Relaxed structures: WMoTe4

Biaxial strain was applied to a sheet of WMoTe4 in its plane. Positive strain is tensile. Only the atoms relaxed in the strained cells.

A sheet of WMoTe4, -1.6% biaxial strain in its plane, relaxed in PBE (GPAW):
6
Lattice="3.4906 0 0 0 6.0474 0 0 0 16.6573" pbc="T T F"
Te 0 2.524 6.497
Te 1.745 5.538 6.498
W 0 0.508 8.329
Mo 1.745 3.524 8.329
Te 0 2.524 10.16
Te 1.745 5.538 10.159

A sheet of WMoTe4, -0.8% biaxial strain in its plane, relaxed in PBE (GPAW):
6
Lattice="3.5189 0 0 0 6.0966 0 0 0 16.6573" pbc="T T F"
Te 0 2.544 6.508
Te 1.759 5.584 6.509
W 0 0.512 8.329
Mo 1.759 3.553 8.329
Te 0 2.544 10.149
Te 1.759 5.584 10.148

A sheet of WMoTe4, +0.8% biaxial strain in its plane, relaxed in PBE (GPAW):
6
Lattice="3.5757 0 0 0 6.1949 0 0 0 16.6573" pbc="T T F"
Te 0 2.584 6.53
Te 1.788 5.675 6.531
W 0 0.52 8.329
Mo 1.788 3.61 8.329
Te 0 2.584 10.127
Te 1.788 5.675 10.126

A sheet of WMoTe4, +1.6% biaxial strain in its plane, relaxed in PBE (GPAW):
6
Lattice="3.6041 0 0 0 6.2441 0 0 0 16.6573" pbc="T T F"
Te 0 2.603 6.54
Te 1.802 5.721 6.542
W 0 0.525 8.329
Mo 1.802 3.638 8.329
Te 0 2.603 10.117
Te 1.802 5.721 10.116
